TlGa3Al4 (R-3m)

This crystal was modelled from GaAl (R-3m; itself made from Al by substitution) by replacing 25% of the Ga by Tl in an ordered pattern.

How was it computed?
The geometry is from PBEsol (VASP, 450 eV cutoff) under symmetry constraints. Values from the machine-learned potential MACE-MPA-0 follow a separate relaxation.

Computing times, on virtual CPUs of a shared server
Method | k-points | One run
PBEsol (VASP) | 8×8×8 | 2 min on 1 CPU
MACE-MPA-0 | n/a | under 1 s on 1 CPU
One run is the wall time to compute the 8-atom cell from scratch, at fixed geometry with those k-points, plus any analysis of its bands, orbitals and charges, which differs between methods.

A machine-learned potential finds that this structure, once disturbed, distorts and gains at least 31 meV per atom. The density of states is a broadened average over interpolated bands, and can be 20% or more from the value at the Fermi level itself. PBEsol: This metal's shear constants change too much with the k-mesh or smearing to give.

Where are the atoms?
The crystal is trigonal (R-3m). Its primitive cell in POSCAR format:
TlGa3Al4
1.0
2.9642 -5.1342 0
2.9642 5.1342 0
0 -3.4228 4.8331
Al Tl Ga
4 1 3
Direct
0.5 0 0.5
0.5 0.5 0.5
0 0 0.5
0 0.5 0.5
0 0 0
0 0.5 0
0.5 0 0
0.5 0.5 0

What does the calculation predict?
Property | Method and value
Formation energy (eV/atom) | PBEsol gives 0.134, MACE-MPA-0 gives 0.146
Volume per atom (Å³) | PBEsol gives 18.39, MACE-MPA-0 gives 19.12
Bulk modulus (GPa) | PBEsol gives 61, MACE-MPA-0 gives 48
Density of states within 0.4 eV of E_F (states/eV per atom) | PBEsol gives 0.42

It has no band gap in PBEsol.

What is known of its stability?
At 0 K, MACE-MPA-0 finds a vibration that is very soft or unstable. In PBEsol it is unstable against its elements.